Relaxed structures: HfSe2

One point defect at a time was put into HfSe2: Se vacancy; Hf interstitial; Cu interstitial. The perfect cell has 27 atoms. Its lattice was held, and the atoms relaxed.

A neutral Se vacancy in HfSe2 (P-3m1), 27-atom cell, relaxed in PBE+D3(BJ) (VASP):
{"group": "R3m", "cell": {"a": 11.141, "c": 18.247}, "sites": [["Hf", "9b", 0.209, 0.4179, 0.7873], ["Hf", "9b", 0.2208, 0.1104, 0.4439], ["Hf", "9b", 0.2219, 0.4438, 0.4389], ["Se", "3a", 0, 0, 0.3563], ["Se", "3a", 0, 0, 0.6866], ["Se", "9b", 0.1043, 0.2086, 0.8685], ["Se", "9b", 0.1083, 0.2167, 0.1949], ["Se", "9b", 0.1095, 0.5548, 0.1967], ["Se", "18c", 0.0077, 0.3387, 0.6904]]}

A neutral Hf interstitial in HfSe2 (P-3m1), 27-atom cell, relaxed in PBE+D3(BJ) (VASP):
{"group": "R-3m", "cell": {"a": 11.141, "c": 18.247}, "sites": [["Hf", "3a", 0, 0, 0], ["Hf", "3b", 0, 0, 0.5], ["Hf", "6c", 0, 0, 0.331], ["Hf", "18f", 0, 0.3355, 0], ["Se", "18h", 0.1035, 0.5517, 0.2444], ["Se", "18h", 0.109, 0.5545, 0.5808], ["Se", "18h", 0.1106, 0.5553, 0.9118]]}

A neutral Cu interstitial in HfSe2 (P-3m1), 27-atom cell, spin-polarized, relaxed in PBE+D3(BJ) (VASP):
{"group": "R-3m", "cell": {"a": 11.141, "c": 18.247}, "sites": [["Cu", "3b", 0, 0, 0.5], ["Hf", "3a", 0, 0, 0], ["Hf", "6c", 0, 0, 0.3316], ["Hf", "18f", 0, 0.3345, 0], ["Se", "18h", 0.1091, 0.5545, 0.2454], ["Se", "18h", 0.1099, 0.555, 0.5801], ["Se", "18h", 0.111, 0.222, 0.2458]]}
